Computed properties of Na2HI (R-3m)

The starting structure is that of CsI (Fm-3m), with Cs replaced by Na and half of the I replaced by H in one ordered arrangement.

Method
Structure relaxed by PBEsol in the program GPAW. Also run on that structure: the hybrid HSE06@PBE (GPAW) and r2SCAN (VASP). Relaxed separately: the machine-learned potential MACE-MPA-0.

Computing times, on virtual CPUs of a shared server
Method | k-points | One run
PBEsol (GPAW) | 8×8×8 | 62 s on 2 CPUs
r2SCAN (VASP) | 8×8×8 | not given
HSE06@PBE (GPAW) | 4×4×4 | 1.8 min on 2 CPUs
MACE-MPA-0 | n/a | under 1 s on 1 CPU
One run is the wall time to compute the 4-atom cell from scratch, at fixed geometry with those k-points, plus any analysis of its bands, orbitals and charges, which differs between methods.

A machine-learned potential finds that this structure, once disturbed, distorts and gains at least 62 meV per atom. Spin-orbit coupling is left out of the properties listed below, though the crystal holds I. The formation energy's elemental references include the I2 molecule.

Properties
Property | Method and value
Band gap (eV) | PBEsol gives 2.74, HSE06@PBE gives 3.67, r2SCAN gives 3.38
Formation energy (eV/atom) | PBEsol gives −0.712, MACE-MPA-0 gives −0.692
Volume per atom (Å³) | PBEsol gives 23.92, MACE-MPA-0 gives 24.43
Bulk modulus (GPa) | PBEsol gives 18
Harmonic-mean electron mass (m_e) | PBEsol gives 0.457, r2SCAN gives 0.478
Shear modulus (GPa) | PBEsol gives 6
Debye temperature from elasticity (K) | PBEsol gives 159

In PBEsol the gap is indirect; the valence edge is mainly I p; the conduction edge is mainly Na s.

Stability
At 0 K, PBEsol finds no imaginary vibration at the zone centre, though MACE-MPA-0 finds it unstable, with imaginary vibration at the zone centre (down to 209i cm⁻¹).

Structure
Trigonal, R-3m (No. 166, hexagonal axes), with a = 4.077 Å, c = 19.938 Å
H 3a (0, 0, 0)
Na 6c (0, 0, 0.2679)
I 3b (0, 0, 1/2)